Relaxed structures: MoPb2

In MoPb2, one Pb atom in 18 was replaced by In or Sn. All runs used one cell of 27 atoms, in which the atoms and the lattice relaxed.

MoPb2 (P3112), relaxed in PBEsol (VASP):
{"group": "P3_112", "cell": {"a": 5.44, "c": 7.564}, "sites": [["Mo", "3a", 0.1666, 0.3332, "2/3"], ["Pb", "3a", 0.0101, 0.505, 0], ["Pb", "3a", 0.3232, 0.1616, 0]]}

In substituting for Pb in MoPb2 (P3112), 1 in 18, relaxed in PBEsol (VASP):
27
Lattice="5.4311 0 7.5665 -2.693 4.6959 7.5502 -2.693 -4.6959 7.5502" pbc="T T T"
Mo -1.332 -2.346 5.008
Pb -1.383 0.815 5.029
Pb 1.363 -0.821 5.093
Pb -2.638 -3.057 7.543
Mo -2.684 -0.003 7.549
In 0.015 -1.637 7.556
Mo 2.714 -0.003 7.562
Pb 0.015 1.553 7.556
Pb -2.686 3.085 7.551
Pb -1.333 -0.821 10.018
Pb -1.298 -3.903 10.094
Mo 1.362 -2.346 10.103
Pb 4.038 -0.802 10.076
Pb 1.413 0.815 10.083
Mo -1.321 2.371 10.079
Pb 1.331 -3.894 12.615
Mo -1.342 -2.325 12.582
Pb -3.995 -0.8 12.574
Pb 1.423 -0.802 12.602
Pb -1.365 0.792 12.568
Mo 1.382 2.347 12.617
Pb 0.023 -1.611 15.11
Mo -2.678 0.011 15.106
Pb -0.025 1.639 15.119
Mo 1.386 -2.349 17.612
Pb -1.36 -0.8 17.637
Pb 1.437 0.802 17.613

Sn substituting for Pb in MoPb2 (P3112), 1 in 18, relaxed in PBEsol (VASP):
27
Lattice="5.4214 0 7.5509 -2.7173 4.7029 7.5557 -2.7173 -4.7029 7.5557" pbc="T T T"
Pb -1.394 0.823 5.023
Mo -1.326 -2.322 5.054
Pb 1.365 -0.829 5.055
Mo -2.648 -0.036 7.546
Pb -2.692 -3.083 7.553
Sn -0.004 -1.626 7.554
Mo 2.639 -0.036 7.562
Pb -0.004 1.579 7.554
Pb -2.717 3.081 7.554
Pb -1.341 -3.91 10.091
Mo 1.318 -2.322 10.054
Pb -1.374 -0.829 10.053
Pb 4.001 -0.815 10.06
Pb 1.385 0.823 10.085
Mo -1.358 2.359 10.062
Pb 1.288 -3.901 12.602
Mo -1.368 -2.344 12.602
Pb -4.034 -0.789 12.596
Pb 1.411 -0.815 12.599
Pb -1.385 0.793 12.572
Mo 1.347 2.35 12.596
Pb -0.009 -1.622 15.11
Mo -2.722 0.08 15.11
Pb -0.034 1.62 15.111
Mo 1.348 -2.353 17.619
Pb -1.409 -0.789 17.624
Pb 1.408 0.802 17.613
